Relaxed structures: GaAlBi2

In GaAlBi2, every Bi atom was replaced by N, P or As. Each began in the structure of GaAlBi2, and the atoms and the lattice relaxed within its symmetry.

GaAlBi2 (P3m1), relaxed in r2SCAN+SOC (our DFT code):
{"group": "P3m1", "cell": {"a": 4.494, "c": 7.393}, "sites": [["Al", "1a", 0, 0, 0.5006], ["Bi", "1a", 0, 0, 0.125], ["Bi", "1c", "2/3", "1/3", 0.6253], ["Ga", "1c", "2/3", "1/3", 0.9993]]}

GaAlBi2 (P3m1), relaxed in LDA (SIESTA):
{"group": "P3m1", "cell": {"a": 4.453, "c": 7.324}, "sites": [["Al", "1a", 0, 0, 0.5006], ["Bi", "1a", 0, 0, 0.1246], ["Bi", "1c", "2/3", "1/3", 0.6259], ["Ga", "1c", "2/3", "1/3", 0.9991]]}

GaAlN2 (P3m1), relaxed in r2SCAN+SOC (our DFT code):
{"group": "P3m1", "cell": {"a": 3.143, "c": 5.093}, "sites": [["Al", "1a", 0, 0, 0.5028], ["Ga", "1c", "2/3", "1/3", 0.0008], ["N", "1a", 0, 0, 0.131], ["N", "1c", "2/3", "1/3", 0.6156]]}

GaAlP2 (P3m1), relaxed in r2SCAN+SOC (our DFT code):
{"group": "P3m1", "cell": {"a": 3.855, "c": 6.348}, "sites": [["Al", "1a", 0, 0, 0.5004], ["Ga", "1c", "2/3", "1/3", 0.9989], ["P", "1a", 0, 0, 0.1255], ["P", "1c", "2/3", "1/3", 0.6253]]}

GaAlAs2 (P3m1), relaxed in r2SCAN+SOC (our DFT code):
{"group": "P3m1", "cell": {"a": 4.0, "c": 6.589}, "sites": [["Al", "1a", 0, 0, 0.5007], ["As", "1a", 0, 0, 0.1259], ["As", "1c", "2/3", "1/3", 0.6249], ["Ga", "1c", "2/3", "1/3", 0.9986]]}

GaAlAs2 (P3m1), relaxed in LDA (SIESTA):
{"group": "P3m1", "cell": {"a": 3.987, "c": 6.562}, "sites": [["Al", "1a", 0, 0, 0.5009], ["As", "1a", 0, 0, 0.1259], ["As", "1c", "2/3", "1/3", 0.6248], ["Ga", "1c", "2/3", "1/3", 0.9986]]}
